Computed properties of Ti3CuAl2 (P2/m)

The starting structure is that of TiAl (P4/mmm), with 1/3 of the Al replaced by Cu in one ordered arrangement.

How was it computed?
PBE: plane-wave DFT (VASP), gave the structure
MACE-MPA-0: machine-learned potential, relaxed for itself

Computing times, on virtual CPUs of a shared server
Method | k-points | One run
PBE (VASP) | 8×13×6 | 2.9 min on 8 CPUs
MACE-MPA-0 | n/a | under 1 s on 1 CPU
One run is the wall time to compute the 6-atom cell from scratch, at fixed geometry with those k-points, plus any analysis of its bands, orbitals and charges, which differs between methods.

The density of states is a broadened average over interpolated bands, and can be 20% or more from the value at the Fermi level itself. The spins were started parallel, and another order may lie lower. The k-mesh alone can make changes of about 3% in the density of states, so its trend here is hardly resolved.

What does the calculation predict?
Formation energy (eV/atom): PBE gives −0.291, MACE-MPA-0 gives −0.285
Spin moment per atom (μB): PBE gives 0.10
Volume per atom (Å³): PBE gives 15.61, MACE-MPA-0 gives 15.60
Bulk modulus (GPa): MACE-MPA-0 gives 118
Density of states at E_F (states/eV per atom): PBE gives 1.02

It has no band gap in PBE, and the states at the Fermi level are mainly Ti d.

What is known of its stability?
At 0 K, MACE-MPA-0 finds no imaginary vibration in a supercell of 24 atoms.

Where are the atoms?
The crystal is monoclinic, P2/m (No. 10), with a = 4.827 Å, b = 2.861 Å, c = 6.785 Å, β = 91.1°. Its sites are Al 2m (0.174, 0, 0.172); Ti 2n (0.673, 1/2, 0.168), 1f (0, 1/2, 1/2); Cu 1g (1/2, 0, 1/2).